Relaxed structures: SrCu2O2

Biaxial strain was applied to SrCu2O2 in the (110) plane. Positive strain is tensile. Indices refer to the conventional cell of the ordered crystal (I41/amd). The atoms and the rest of the lattice relaxed, so that the only stress is the imposed one.

SrCu2O2 (I41/amd), +0.5% biaxial strain in the (110) plane, relaxed in HSE06 (VASP) (doubtful: two programs disagree under PBEsol):
{"group": "Fddd", "origin": 2, "cell": {"a": 7.73, "b": 7.814, "c": 9.883}, "sites": [["Cu", "16c", 0, 0, 0], ["O", "16g", 0.125, 0.125, 0.3751], ["Sr", "8b", 0.125, 0.125, 0.625]]}

SrCu2O2 (I41/amd), +0.5% biaxial strain in the (110) plane, relaxed in PBEsol (Quantum ESPRESSO) (doubtful):
{"group": "Fddd", "origin": 2, "cell": {"a": 7.585, "b": 7.693, "c": 9.799}, "sites": [["Cu", "16c", 0, 0, 0], ["O", "16g", 0.125, 0.125, 0.3764], ["Sr", "8b", 0.125, 0.125, 0.625]]}

SrCu2O2 (I41/amd), +0.5% biaxial strain in the (110) plane, relaxed in r2SCAN (VASP) (doubtful: two programs disagree under PBEsol):
{"group": "Fddd", "origin": 2, "cell": {"a": 7.666, "b": 7.757, "c": 9.892}, "sites": [["Cu", "16c", 0, 0, 0], ["O", "16g", 0.125, 0.125, 0.3754], ["Sr", "8b", 0.125, 0.125, 0.625]]}

SrCu2O2 (I41/amd), +1% biaxial strain in the (110) plane, relaxed in HSE06 (VASP) (doubtful: two programs disagree under PBEsol):
{"group": "Fddd", "origin": 2, "cell": {"a": 7.685, "b": 7.853, "c": 9.933}, "sites": [["Cu", "16c", 0, 0, 0], ["O", "16g", 0.125, 0.125, 0.3749], ["Sr", "8b", 0.125, 0.125, 0.625]]}

SrCu2O2 (I41/amd), +1% biaxial strain in the (110) plane, relaxed in PBEsol (Quantum ESPRESSO) (doubtful):
{"group": "Fddd", "origin": 2, "cell": {"a": 7.532, "b": 7.732, "c": 9.848}, "sites": [["Cu", "16c", 0, 0, 0], ["O", "16g", 0.125, 0.125, 0.3763], ["Sr", "8b", 0.125, 0.125, 0.625]]}

SrCu2O2 (I41/amd), +1.5% biaxial strain in the (110) plane, relaxed in HSE06 (VASP) (doubtful: two programs disagree under PBEsol):
{"group": "Fddd", "origin": 2, "cell": {"a": 7.636, "b": 7.892, "c": 9.982}, "sites": [["Cu", "16c", 0, 0, 0], ["O", "16g", 0.125, 0.125, 0.3747], ["Sr", "8b", 0.125, 0.125, 0.625]]}

SrCu2O2 (I41/amd), +1.5% biaxial strain in the (110) plane, relaxed in PBEsol (Quantum ESPRESSO) (doubtful):
{"group": "Fddd", "origin": 2, "cell": {"a": 7.484, "b": 7.77, "c": 9.897}, "sites": [["Cu", "16c", 0, 0, 0], ["O", "16g", 0.125, 0.125, 0.3761], ["Sr", "8b", 0.125, 0.125, 0.625]]}

SrCu2O2 (I41/amd), +1.5% biaxial strain in the (110) plane, relaxed in r2SCAN (VASP) (doubtful: two programs disagree under PBEsol):
{"group": "Fddd", "origin": 2, "cell": {"a": 7.57, "b": 7.834, "c": 9.99}, "sites": [["Cu", "16c", 0, 0, 0], ["O", "16g", 0.125, 0.125, 0.3751], ["Sr", "8b", 0.125, 0.125, 0.625]]}

SrCu2O2 (I41/amd), +1.5% biaxial strain in the (110) plane, other dimensions held, relaxed in HSE06 (VASP):
{"group": "Fddd", "origin": 2, "cell": {"a": 7.775, "b": 7.892, "c": 9.982}, "sites": [["Cu", "16c", 0, 0, 0], ["O", "16g", 0.125, 0.125, 0.3738], ["Sr", "8b", 0.125, 0.125, 0.625]]}

SrCu2O2 (I41/amd), +1.5% biaxial strain in the (110) plane, other dimensions held, relaxed in PBEsol (Quantum ESPRESSO) (doubtful):
{"group": "Fddd", "origin": 2, "cell": {"a": 7.655, "b": 7.77, "c": 9.897}, "sites": [["Cu", "16c", 0, 0, 0], ["O", "16g", 0.125, 0.125, 0.3748], ["Sr", "8b", 0.125, 0.125, 0.625]]}

SrCu2O2 (I41/amd), +1.5% biaxial strain in the (110) plane, other dimensions held, relaxed in r2SCAN (VASP):
{"group": "Fddd", "origin": 2, "cell": {"a": 7.718, "b": 7.834, "c": 9.99}, "sites": [["Cu", "16c", 0, 0, 0], ["O", "16g", 0.125, 0.125, 0.374], ["Sr", "8b", 0.125, 0.125, 0.625]]}
